Relaxed structures: Rb2AgBr3

In Rb2AgBr3, one Ag atom in 8 was replaced by Pt, Hg or Pb. All runs used one cell of 48 atoms, in which the atoms and the lattice relaxed.

Rb2AgBr3 (Pnma), relaxed in r2SCAN:
{"group": "Pnma", "cell": {"a": 9.624, "b": 4.679, "c": 18.775}, "sites": [["Ag", "4c", 0.1276, 0.75, 0.6344], ["Br", "4c", 0.0023, 0.75, 0.4004], ["Br", "4c", 0.1191, 0.25, 0.0724], ["Br", "4c", 0.1875, 0.75, 0.7755], ["Rb", "4c", 0.0777, 0.75, 0.2124], ["Rb", "4c", 0.247, 0.75, 0.9584]]}

Pt substituting for Ag in Rb2AgBr3 (Pnma), 1 in 8, spin-polarized, relaxed in r2SCAN:
48
Lattice="0 -9.4698 0 9.504 0 -0.0727 -0.1405 4.7349 18.8133" pbc="T T T"
Rb 2.631 -8.286 0.825
Rb 2.477 -3.551 0.819
Br 8.234 -8.286 1.053
Br 8.479 -3.551 1.239
Br 5.024 -5.936 1.985
Br 5.024 -1.167 1.985
Pt 6.124 -8.286 2.518
Ag 6.13 -3.551 2.549
Rb 8.59 -5.974 3.864
Rb 8.59 -1.129 3.864
Br 1.639 -8.286 4.17
Br 1.64 -3.551 4.198
Br 6.199 1.184 5.128
Br 6.489 -3.551 5.224
Rb 3.857 -5.88 5.406
Rb 3.857 -1.222 5.406
Ag 1.033 -3.551 6.839
Ag 1.076 1.184 6.826
Br 9.348 -5.933 7.414
Br 9.348 -1.17 7.414
Br 3.469 -3.551 8.031
Br 3.479 1.184 8.037
Rb 6.997 -3.551 8.609
Rb 6.976 1.184 8.563
Rb 2.276 -5.918 10.156
Rb 2.276 -1.184 10.156
Br 5.779 -5.928 10.714
Br 5.779 -1.174 10.714
Br -0.083 -3.551 11.315
Br -0.074 1.184 11.298
Ag 8.219 -5.926 11.876
Ag 8.219 -1.176 11.876
Rb 5.409 -3.551 13.324
Rb 5.388 1.184 13.328
Br 2.855 -5.91 13.595
Br 2.855 -1.192 13.595
Br 7.645 -1.166 14.524
Br 7.645 3.534 14.524
Rb 0.648 -3.551 14.879
Rb 0.684 1.184 14.876
Ag 3.446 -1.213 16.229
Ag 3.446 3.58 16.229
Br 4.714 -3.551 16.835
Br 4.63 1.184 16.863
Br 1.094 -1.21 17.533
Br 1.094 3.577 17.533
Rb 7.036 -1.116 17.917
Rb 7.036 3.484 17.917

Pt substituting for Ag in Rb2AgBr3 (Pnma), 1 in 8, spin-polarized, relaxed in PBEsol:
48
Lattice="0 -9.3139 0 9.4244 0 -0.0722 -0.1404 4.657 18.543" pbc="T T T"
Rb 2.689 -8.15 0.813
Rb 2.477 -3.493 0.804
Br 8.147 -8.15 0.969
Br 8.425 -3.493 1.219
Br 5.041 -5.848 1.985
Br 5.041 -1.137 1.985
Pt 6.18 -8.15 2.52
Ag 6.109 -3.493 2.513
Rb 8.518 -5.87 3.823
Rb 8.518 -1.115 3.823
Br 1.61 -8.15 4.099
Br 1.596 -3.493 4.133
Br 6.064 1.164 5.047
Br 6.422 -3.493 5.16
Rb 3.798 -5.764 5.321
Rb 3.798 -1.221 5.321
Ag 1.055 -3.493 6.742
Ag 1.107 1.164 6.717
Br 9.301 -5.838 7.29
Br 9.301 -1.148 7.29
Br 3.437 -3.493 7.93
Br 3.457 1.164 7.931
Rb 6.94 1.164 8.44
Rb 6.962 -3.493 8.489
Rb 2.228 -5.824 10.008
Rb 2.228 -1.162 10.008
Br 5.723 -5.832 10.548
Br 5.723 -1.153 10.548
Br 9.308 -3.493 11.098
Br 9.316 1.164 11.077
Ag 8.111 -5.828 11.707
Ag 8.111 -1.157 11.707
Rb 5.372 -3.493 13.138
Rb 5.347 1.164 13.142
Br 2.844 -5.81 13.393
Br 2.844 -1.176 13.393
Br 7.597 -1.142 14.318
Br 7.597 3.47 14.318
Rb 0.643 -3.493 14.662
Rb 0.691 1.164 14.659
Ag 3.374 -1.201 15.992
Ag 3.374 3.53 15.992
Br 4.653 -3.493 16.568
Br 4.544 1.164 16.595
Br 1.083 -1.202 17.304
Br 1.083 3.531 17.304
Rb 6.938 -1.072 17.654
Rb 6.938 3.401 17.654

Hg substituting for Ag in Rb2AgBr3 (Pnma), 1 in 8, relaxed in r2SCAN:
48
Lattice="0 -9.4523 0 9.628 0 0.0321 0.0624 4.7261 18.7819" pbc="T T T"
Rb 2.22 -3.545 0.722
Rb 2.367 -8.271 0.763
Br 8.51 -8.271 1.393
Br 8.481 -3.545 1.399
Br 4.684 -5.663 1.822
Br 4.684 -1.426 1.822
Hg 5.778 -8.271 2.472
Ag 6.076 -3.545 2.623
Rb 8.931 -5.915 4.039
Rb 8.931 -1.175 4.039
Br 1.86 -8.271 4.227
Br 1.816 -3.545 4.246
Br 6.688 -3.545 5.239
Br 6.706 1.182 5.274
Rb 4.101 -5.895 5.426
Rb 4.101 -1.195 5.426
Ag 1.26 -3.545 6.895
Ag 1.267 1.182 6.881
Br 0.039 -5.912 7.535
Br 0.039 -1.177 7.535
Br 3.706 1.182 8.047
Br 3.706 -3.545 8.052
Rb 7.25 -3.545 8.653
Rb 7.254 1.182 8.675
Rb 2.491 -5.908 10.183
Rb 2.491 -1.181 10.183
Br 6.024 -5.902 10.775
Br 6.024 -1.187 10.775
Br 0.066 -3.545 11.262
Br 0.073 1.182 11.276
Ag 8.463 -5.907 11.939
Ag 8.463 -1.182 11.939
Rb 5.628 -3.545 13.401
Rb 5.621 1.182 13.389
Br 3.073 -5.9 13.613
Br 3.073 -1.19 13.613
Br 7.879 -1.176 14.588
Br 7.879 3.539 14.588
Rb 0.797 -3.545 14.77
Rb 0.815 1.182 14.786
Ag 3.648 -1.187 16.267
Ag 3.648 3.55 16.267
Br 4.886 -3.545 16.936
Br 4.867 1.182 16.876
Br 1.186 -1.215 17.391
Br 1.186 3.578 17.391
Rb 7.291 -1.168 18.03
Rb 7.291 3.531 18.03

Hg substituting for Ag in Rb2AgBr3 (Pnma), 1 in 8, relaxed in PBEsol:
48
Lattice="0 -9.2914 0 9.5325 0 0.0333 0.0649 4.6457 18.5248" pbc="T T T"
Rb 2.341 -8.13 0.742
Rb 2.216 -3.484 0.703
Br 8.415 -8.13 1.376
Br 8.414 -3.484 1.378
Br 4.669 -5.553 1.825
Br 4.669 -1.415 1.825
Hg 5.72 -8.13 2.422
Ag 6.066 -3.484 2.605
Rb 8.832 -5.815 3.998
Rb 8.832 -1.153 3.998
Br 1.825 -8.13 4.165
Br 1.78 -3.484 4.182
Br 6.613 -3.484 5.187
Br 6.604 1.161 5.186
Rb 4.045 -5.789 5.35
Rb 4.045 -1.18 5.35
Ag 1.277 -3.484 6.792
Ag 1.287 1.161 6.779
Br 0.069 -5.813 7.419
Br 0.069 -1.156 7.419
Br 3.674 1.161 7.944
Br 3.67 -3.484 7.952
Rb 7.206 -3.484 8.547
Rb 7.203 1.161 8.551
Rb 2.445 -5.809 10.039
Rb 2.445 -1.16 10.039
Br 5.965 -5.804 10.621
Br 5.965 -1.164 10.621
Br 0.043 1.161 11.131
Br 9.57 -3.484 11.155
Ag 8.351 -5.808 11.785
Ag 8.351 -1.161 11.785
Rb 5.592 -3.484 13.227
Rb 5.586 1.161 13.217
Br 3.07 -5.799 13.42
Br 3.07 -1.169 13.42
Br 7.826 -1.155 14.396
Br 7.826 3.478 14.396
Rb 0.809 -3.484 14.554
Rb 0.827 1.161 14.569
Ag 3.587 -1.168 16.036
Ag 3.587 3.491 16.036
Br 4.79 1.161 16.641
Br 4.809 -3.484 16.694
Br 1.173 -1.195 17.151
Br 1.173 3.518 17.151
Rb 7.203 -1.144 17.789
Rb 7.203 3.467 17.789

Pb substituting for Ag in Rb2AgBr3 (Pnma), 1 in 8, spin-polarized, relaxed in r2SCAN:
48
Lattice="0 -9.4388 0 9.6438 0 0.1219 0.239 4.7194 18.9798" pbc="T T T"
Rb 2.287 -8.259 0.66
Rb 2.11 -3.54 0.717
Br 8.415 -3.54 1.488
Br 8.597 -8.259 1.616
Br 4.535 -5.571 1.888
Br 4.535 -1.508 1.888
Pb 5.752 -8.259 2.225
Ag 6.076 -3.54 2.809
Br 2.04 -8.259 4.264
Rb 9.097 -5.905 4.294
Br 1.956 -3.54 4.348
Rb 9.097 -1.174 4.294
Br 6.804 -3.54 5.366
Rb 4.292 -5.939 5.573
Rb 4.292 -1.14 5.573
Br 7.014 1.18 5.617
Ag 1.4 1.18 6.926
Ag 1.453 -3.54 6.999
Br 0.218 -5.892 7.66
Br 0.218 -1.187 7.66
Br 3.881 -3.54 8.187
Br 3.81 1.18 8.179
Rb 7.405 -3.54 8.815
Rb 7.431 1.18 8.908
Rb 2.618 -5.896 10.308
Rb 2.618 -1.183 10.308
Br 6.155 -5.881 10.966
Br 6.155 -1.198 10.966
Br 0.179 -3.54 11.396
Br 0.189 1.18 11.432
Ag 8.581 -5.897 12.157
Ag 8.581 -1.182 12.157
Rb 5.725 -3.54 13.559
Rb 5.73 1.18 13.567
Br 3.159 -5.908 13.756
Br 3.159 -1.171 13.756
Br 7.972 -1.181 14.808
Br 7.972 3.541 14.808
Rb 0.892 -3.54 14.891
Rb 0.886 1.18 14.918
Ag 3.721 -1.165 16.404
Ag 3.721 3.525 16.404
Br 4.944 -3.54 17.018
Br 4.952 1.18 17.078
Br 1.256 -1.205 17.545
Br 1.256 3.565 17.545
Rb 7.383 -1.165 18.25
Rb 7.383 3.525 18.25

Pb substituting for Ag in Rb2AgBr3 (Pnma), 1 in 8, spin-polarized, relaxed in PBEsol (doubtful):
48
Lattice="0 -9.4263 0 9.3822 0 0.1209 0.2338 4.7131 18.7225" pbc="T T T"
Rb 2.063 -8.248 0.575
Rb 2.165 -3.535 0.637
Br 8.279 -3.535 1.489
Br 7.953 -8.248 1.564
Br 4.554 -5.548 1.837
Br 4.554 -1.522 1.837
Pb 5.254 -8.248 2.652
Ag 5.973 -3.535 2.816
Br 2.166 -8.248 4.097
Rb 8.874 -5.872 4.147
Rb 8.874 -1.198 4.147
Br 1.949 -3.535 4.261
Br 6.664 -3.535 5.34
Br 6.799 1.178 5.443
Rb 4.14 -5.825 5.639
Rb 4.14 -1.245 5.639
Ag 1.393 1.178 6.752
Ag 1.398 -3.535 6.879
Br 0.248 -5.907 7.419
Br 0.248 -1.163 7.419
Br 3.756 -3.535 8.142
Br 3.727 1.178 8.054
Rb 7.264 -3.535 8.751
Rb 7.26 1.178 8.781
Rb 2.514 -5.906 10.181
Rb 2.514 -1.164 10.181
Br 5.982 -5.882 10.779
Br 5.982 -1.188 10.779
Br 0.157 -3.535 11.26
Br 0.159 1.178 11.286
Ag 8.352 -5.888 12.002
Ag 8.352 -1.182 12.002
Rb 5.595 -3.535 13.38
Rb 5.594 1.178 13.363
Br 3.1 -5.882 13.584
Br 3.1 -1.188 13.584
Br 7.76 -1.174 14.607
Br 7.76 3.53 14.607
Rb 0.866 -3.535 14.686
Rb 0.89 1.178 14.7
Ag 3.652 -1.201 16.188
Ag 3.652 3.558 16.188
Br 4.792 1.178 16.802
Br 4.807 -3.535 16.916
Br 1.203 -1.177 17.303
Br 1.203 3.533 17.303
Rb 7.167 -1.108 18
Rb 7.167 3.465 18
